Relaxed structures: Sn2GeSi

Films of Sn2GeSi with (001) faces were cut to different thicknesses. Hydrogen caps every broken bond. Indices refer to the conventional cell of the ordered crystal (C2/m). The in-plane lattice was held at the bulk's, and all atoms relaxed.

The (001) surface of Sn2GeSi (C2/m), 7.5 Å film, hydrogen-capped, relaxed in PBE (GPAW):
14
Lattice="7.4123 0.0013 0 -1.2519 4.1208 0 0 0 21.0917" pbc="T T F"
H 6.484 1.97 6.632
H 2.158 2.07 6.737
H 1.694 3.601 6.737
Sn 2.984 0.907 7.696
Sn 5.667 1.722 8.146
Ge 5.657 3.969 9.56
Si 1.819 0.553 10.011
Si 1.846 2.811 11.081
Ge 4.168 3.517 11.531
Sn 5.41 1.644 12.945
Sn 0.681 2.457 13.396
H 1.507 1.294 14.354
H 0.72 3.884 14.354
H 4.594 1.396 14.459

The (001) surface of Sn2GeSi (C2/m), 15.0 Å film, hydrogen-capped, relaxed in PBE (GPAW):
22
Lattice="7.4123 0.0013 0 -1.2519 4.1208 0 0 0 28.5775" pbc="T T F"
H 6.47 1.966 6.636
H 2.142 2.067 6.782
H 1.678 3.595 6.782
Sn 2.98 0.905 7.735
Sn 5.666 1.721 8.158
Ge 5.658 3.969 9.574
Si 1.812 0.551 10.054
Si 1.845 2.811 11.116
Ge 4.16 3.514 11.543
Sn 5.407 1.643 12.964
Sn 0.663 2.452 13.431
Sn 1.754 0.533 15.146
Sn 4.423 1.344 15.613
Ge 4.418 3.593 17.035
Si 0.572 0.174 17.462
Si 0.605 2.434 18.524
Ge 2.92 3.138 19.004
Sn 4.164 1.265 20.419
Sn -0.562 2.08 20.843
H 0.276 0.918 21.795
H -0.512 3.511 21.795
H 3.36 1.021 21.942

The (001) surface of Sn2GeSi (C2/m), 22.5 Å film, hydrogen-capped, relaxed in PBE (GPAW):
30
Lattice="7.4123 0.0013 0 -1.2519 4.1208 0 0 0 36.0634" pbc="T T F"
H 6.461 1.963 6.651
H 2.134 2.065 6.809
H 1.67 3.592 6.809
Sn 2.975 0.904 7.761
Sn 5.662 1.72 8.177
Ge 5.654 3.968 9.592
Si 1.807 0.549 10.081
Si 1.839 2.809 11.143
Ge 4.156 3.513 11.559
Sn 5.404 1.642 12.979
Sn 0.659 2.451 13.462
Sn 1.75 0.532 15.184
Sn 4.422 1.343 15.629
Ge 4.418 3.593 17.049
Si 0.565 0.172 17.504
Si 0.605 2.434 18.559
Ge 2.913 3.135 19.014
Sn 4.161 1.264 20.434
Sn -0.58 2.074 20.88
Sn 0.511 0.155 22.601
Sn 3.178 0.965 23.084
Ge 3.175 3.215 24.504
Si 5.491 3.919 24.92
Si 6.775 2.058 25.982
Ge 1.676 2.76 26.472
Sn 2.92 0.887 27.887
Sn 5.608 1.704 28.302
H 6.448 0.543 29.254
H 5.66 3.136 29.254
H 2.121 0.644 29.412
